Relaxed structures: Y2SnTe4

Films of Y2SnTe4 with (001) faces were cut to different thicknesses. Each has the bulk's composition, and bare surfaces. Indices refer to the conventional cell of the ordered crystal (C2/m). The in-plane lattice was held at the bulk's, and all atoms relaxed.

Y2SnTe4 (C2/m), relaxed in PBEsol:
{"group": "C2/m", "cell": {"a": 16.316, "b": 4.335, "c": 7.513, "beta": 115.66}, "sites": [["Sn", "2a", 0, 0, 0], ["Te", "4i", 0.1237, 0, 0.457], ["Te", "4i", 0.1372, 0.5, 0.9812], ["Y", "4i", 0.2395, 0.5, 0.724]]}

The (001) surface of Y2SnTe4 (C2/m), 6.8 Å film, relaxed in r2SCAN:
7
Lattice="4.4097 0 0 -2.2048 8.2643 0 0 0 19.1892" pbc="T T F"
Te 2.205 4.051 6.561
Y 2.205 2.047 8.522
Te 0 7.278 8.638
Sn 2.205 4.969 9.595
Te 0 2.659 10.552
Y 2.205 7.89 10.667
Te 2.205 5.886 12.628

The (001) surface of Y2SnTe4 (C2/m), 6.8 Å film, relaxed in PBEsol:
7
Lattice="4.335 0 0 -2.1675 8.1578 0 0 0 19.1892" pbc="T T F"
Te 2.167 4.012 6.61
Y 2.167 2.002 8.559
Te 0 7.143 8.607
Sn 2.167 4.904 9.595
Te 0 2.666 10.582
Y 2.167 7.807 10.631
Te 2.167 5.797 12.579

The (001) surface of Y2SnTe4 (C2/m), 13.5 Å film, relaxed in r2SCAN:
14
Lattice="4.4097 0 0 -2.2048 8.2643 0 0 0 25.9611" pbc="T T F"
Te 2.205 4.434 6.436
Y 2.205 2.263 8.329
Te 0 7.618 9.007
Sn 2.205 5.451 9.083
Te 0 2.952 10.173
Y 0 0.025 11.41
Te 2.205 5.603 12.787
Te 2.205 1.039 13.174
Y 0 6.617 14.551
Te 0 3.689 15.788
Sn 2.205 1.191 16.878
Te 2.205 7.288 16.954
Y 2.205 4.378 17.632
Te 2.205 2.207 19.526

The (001) surface of Y2SnTe4 (C2/m), 13.5 Å film, relaxed in PBEsol:
14
Lattice="4.335 0 0 -2.1675 8.1578 0 0 0 25.9611" pbc="T T F"
Te 2.167 4.397 6.708
Y 2.167 2.25 8.578
Te 0 7.513 9.015
Sn 2.167 5.356 9.374
Te 0 3.021 10.43
Y 2.167 8.068 11.368
Te 2.167 5.486 12.892
Te 2.167 1.069 13.069
Y 0 6.645 14.593
Te 0 3.535 15.531
Sn 2.167 1.2 16.587
Te 2.167 7.2 16.946
Y 2.167 4.306 17.383
Te 2.167 2.159 19.253

The (001) surface of Y2SnTe4 (C2/m), 20.3 Å film, relaxed in r2SCAN:
21
Lattice="4.4097 0 0 -2.2048 8.2643 0 0 0 32.733" pbc="T T F"
Te 2.205 4.379 6.344
Y 2.205 2.222 8.247
Sn 2.205 5.408 9.005
Te 0 7.606 9.062
Te 0 2.939 10.086
Y 0 0.075 11.412
Te 2.205 5.592 12.624
Te 2.205 1.088 13.203
Y 0 6.505 14.473
Te 0 3.982 16.244
Sn 2.205 1.673 16.367
Te 2.205 7.627 16.489
Y 2.205 5.105 18.26
Te 2.205 2.258 19.53
Te 0 6.018 20.109
Y 0 3.27 21.321
Te 0 0.407 22.647
Te 2.205 4.004 23.671
Sn 0 6.201 23.728
Y 2.205 1.124 24.486
Te 0 7.231 26.389

The (001) surface of Y2SnTe4 (C2/m), 20.3 Å film, relaxed in PBEsol:
21
Lattice="4.335 0 0 -2.1675 8.1578 0 0 0 32.733" pbc="T T F"
Te 2.167 4.346 6.596
Y 2.167 2.215 8.48
Te 0 7.506 9.175
Sn 2.167 5.318 9.289
Te 0 2.954 10.344
Y 2.167 8.153 11.472
Te 2.167 5.438 12.733
Te 2.167 1.079 13.239
Y 0 6.446 14.526
Te 0 3.92 16.219
Sn 2.167 1.651 16.367
Te 2.167 7.54 16.514
Y 2.167 5.014 18.207
Te 2.167 2.223 19.494
Te 0 6.022 20
Y 0 3.307 21.261
Te 0 0.348 22.389
Sn 0 6.142 23.444
Te 2.167 3.954 23.558
Y 2.167 1.087 24.253
Te 0 7.114 26.137
